Relaxed structures: ZnSiN2

One point defect at a time was put into ZnSiN2: N vacancy (next to 1 Si); Si vacancy; Zn vacancy. The perfect cell has 36 atoms. Its lattice was held, and the atoms relaxed.

A neutral Si vacancy in ZnSiN2 (P3m1), 36-atom cell, spin-polarized, relaxed in PBE (Quantum ESPRESSO):
{"group": "R3m", "cell": {"a": 9.21, "c": 15.797}, "sites": [["N", "3a", 0, 0, 0.326], ["N", "3a", 0, 0, 0.6088], ["N", "3a", 0, 0, 0.9459], ["N", "9b", 0.0749, 0.5374, 0.7941], ["N", "9b", 0.1043, 0.5521, 0.1344], ["N", "9b", 0.1108, 0.5554, 0.465], ["N", "18c", 0.0009, 0.3362, 0.6113], ["Si", "3a", 0, 0, 0.4997], ["Si", "3a", 0, 0, 0.8381], ["Si", "18c", 0.0009, 0.3401, 0.8362], ["Zn", "9b", 0.0992, 0.5496, 0.9978], ["Zn", "9b", 0.1105, 0.2209, 0.0028], ["Zn", "9b", 0.1106, 0.5553, 0.3301]]}
